Relaxed structures: TiSi3C4

In TiSi3C4, every Ti atom was replaced by Zr or Hf. Each began in the structure of TiSi3C4, and the atoms and the lattice relaxed within its symmetry.

TiSi3C4 (R3m), relaxed in RPBE (SIESTA):
{"group": "R3m", "cell": {"a": 3.163, "c": 31.567}, "sites": [["C", "3a", 0, 0, 0.2486], ["C", "3a", 0, 0, 0.5017], ["C", "3a", 0, 0, 0.7547], ["C", "3a", 0, 0, 0.9955], ["Si", "3a", 0, 0, 0.3098], ["Si", "3a", 0, 0, 0.5625], ["Si", "3a", 0, 0, 0.8151], ["Ti", "3a", 0, 0, 0.0621]]}

ZrSi3C4 (R3m), unstable to distortion according to a learned potential, relaxed in PBEsol (VASP):
{"group": "R3m", "cell": {"a": 3.176, "c": 32.126}, "sites": [["C", "3a", 0, 0, 0.0083], ["C", "3a", 0, 0, 0.2407], ["C", "3a", 0, 0, 0.4969], ["C", "3a", 0, 0, 0.7525], ["Si", "3a", 0, 0, 0.1824], ["Si", "3a", 0, 0, 0.4377], ["Si", "3a", 0, 0, 0.693], ["Zr", "3a", 0, 0, 0.9384]]}

ZrSi3C4 (R3m), unstable to distortion according to a learned potential, relaxed in RPBE (SIESTA):
{"group": "R3m", "cell": {"a": 3.22, "c": 32.477}, "sites": [["C", "3a", 0, 0, 0.008], ["C", "3a", 0, 0, 0.241], ["C", "3a", 0, 0, 0.497], ["C", "3a", 0, 0, 0.7525], ["Si", "3a", 0, 0, 0.1826], ["Si", "3a", 0, 0, 0.4378], ["Si", "3a", 0, 0, 0.693], ["Zr", "3a", 0, 0, 0.9382]]}

HfSi3C4 (R3m), unstable to distortion according to a learned potential, relaxed in RPBE (SIESTA):
{"group": "R3m", "cell": {"a": 3.219, "c": 32.312}, "sites": [["C", "3a", 0, 0, 0.0074], ["C", "3a", 0, 0, 0.2417], ["C", "3a", 0, 0, 0.4972], ["C", "3a", 0, 0, 0.7524], ["Hf", "3a", 0, 0, 0.938], ["Si", "3a", 0, 0, 0.183], ["Si", "3a", 0, 0, 0.4377], ["Si", "3a", 0, 0, 0.6926]]}

HfSi3C4 (R3m), held on the lattice of TiSi3C4, relaxed in PBEsol (VASP):
{"group": "R3m", "cell": {"a": 3.123, "c": 31.137}, "sites": [["C", "3a", 0, 0, 0.0079], ["C", "3a", 0, 0, 0.2415], ["C", "3a", 0, 0, 0.4972], ["C", "3a", 0, 0, 0.7524], ["Hf", "3a", 0, 0, 0.9385], ["Si", "3a", 0, 0, 0.1826], ["Si", "3a", 0, 0, 0.4375], ["Si", "3a", 0, 0, 0.6924]]}

HfSi3C4 (R3m), held on the lattice of TiSi3C4, relaxed in RPBE (SIESTA):
{"group": "R3m", "cell": {"a": 3.163, "c": 31.568}, "sites": [["C", "3a", 0, 0, 0.2476], ["C", "3a", 0, 0, 0.5028], ["C", "3a", 0, 0, 0.7586], ["C", "3a", 0, 0, 0.9922], ["Hf", "3a", 0, 0, 0.0616], ["Si", "3a", 0, 0, 0.3074], ["Si", "3a", 0, 0, 0.5624], ["Si", "3a", 0, 0, 0.8174]]}
